Computed properties of In5PSb4 (R3m)

The starting structure is that of InSb (F-43m), with 1/5 of the Sb replaced by P in one ordered arrangement.

Quantum ESPRESSO relaxed the cell in PBE, with SPMS 1.0 norm-conserving PBE pseudopotentials, cutoffs of 50 Ry for the orbitals and 200 Ry for the density, and Gaussian smearing of 0.1 eV. A copy was also relaxed with the machine-learned potential PET-OMat-S.

Computing times, on virtual CPUs of a shared server
Method | k-points | One run
PBE (Quantum ESPRESSO) | 7×7×7 | 4.1 min on 8 CPUs
PET-OMat-S | n/a | under 1 s on 1 CPU
One run is the wall time to compute the 10-atom cell from scratch, at fixed geometry with those k-points, plus any analysis of its bands, orbitals and charges, which differs between methods.

The density of states is a broadened average over interpolated bands, and can be 20% or more from the value at the Fermi level itself. The orbitals' densities at the program's own Fermi level add up to more than the PBE density of states. Two such values in three are over 10% too low, and some by half. The formation energy's elemental references include orthorhombic P. The k-mesh alone can make changes of about 3% in the density of states, so its trend here is hardly resolved.

Trigonal, R3m (No. 160, hexagonal axes), with a = 4.601 Å, c = 56.376 Å
P 3a (0, 0, 0.5498)
In 3a (0, 0, 0.9978), 3a (0, 0, 0.5957), 3a (0, 0, 0.2043), 3a (0, 0, 0.8020), 3a (0, 0, 0.3999)
Sb 3a (0, 0, 0.9471), 3a (0, 0, 0.1531), 3a (0, 0, 0.7511), 3a (0, 0, 0.3491)

Property | Method and value
Formation energy (eV/atom) | PBE gives −0.107, PET-OMat-S gives −0.103
Volume per atom (Å³) | PBE gives 34.45, PET-OMat-S gives 34.47
Bulk modulus (GPa) | PET-OMat-S gives 40
Density of states at E_F (states/eV per atom) | PBE gives 0.05

It has no band gap in PBE.

At 0 K, PET-OMat-S finds no imaginary vibration in a supercell of 40 atoms.